Computed properties of Mo3PtS4Te4 (R3m)

Mo3PtS4Te4 was modelled from Re3PtS4Te4 (R3m; itself made from ReSTe by substitution) by replacing Re by Mo.

Structure relaxed by r2SCAN in the program VASP. Also run on that structure: the hybrid HSE06 (VASP). Relaxed separately: PBEsol (GPAW) and the machine-learned potential MACE-MPA-0.

Computing times, on virtual CPUs of a shared Intel Xeon server
Method | k-points | One run
r2SCAN (VASP) | 6×6×6 | not given
r2SCAN (GPAW) | 6×6×6 | 5.1 min on 8 CPUs
PBEsol (GPAW) | 6×6×6 | 2.4 min on 4 CPUs
HSE06 (VASP) | 6×6×6 | not given
MACE-MPA-0 | n/a | under 1 s on 1 CPU
One run is the wall time to compute the 12-atom cell from scratch, at fixed geometry with those k-points, plus any analysis of its bands, orbitals and charges, which differs between methods. HSE06 (VASP) takes its exact exchange from every second k-point along each axis.

The formation energy's elemental references include the S8 molecule. HSE06 tends to make a metal's bands too wide and its moments too large, so a GGA is often nearer to measurement. The density of states is a broadened average over interpolated bands, and can be 20% or more from the value at the Fermi level itself.

The crystal is trigonal (R3m). Its primitive cell in POSCAR format:
Mo3PtS4Te4
1.0
3.59 2.0727 6.1372
-3.59 2.0727 6.1372
0 -4.1454 6.1372
S Te Mo Pt
4 4 3 1
Direct
0.8736 0.8736 0.8736
0.8657 0.3847 0.8657
0.8657 0.8657 0.3847
0.3847 0.8657 0.8657
0.8883 0.3691 0.3691
0.3691 0.3691 0.8883
0.3691 0.8883 0.3691
0.3734 0.3734 0.3734
0.0953 0.7109 0.0953
0.0953 0.0953 0.7109
0.7109 0.0953 0.0953
0.109 0.109 0.109

Property | r2SCAN | HSE06 | PBEsol | MACE-MPA-0
Formation energy (eV/atom) | −0.542 | n/a | −0.524 | −0.475
Volume per atom (Å³) | 22.83 | n/a | 21.61 | 22.77
Bulk modulus (GPa) | n/a | n/a | n/a | 54
Density of states within 0.4 eV of E_F (states/eV per atom) | 0.31 | 0.19 | 0.35 | n/a

It has no band gap in r2SCAN, and the states at the Fermi level are mainly Te p and Mo d. It has none in HSE06 either.

At 0 K, MACE-MPA-0 finds no imaginary vibration at the zone centre.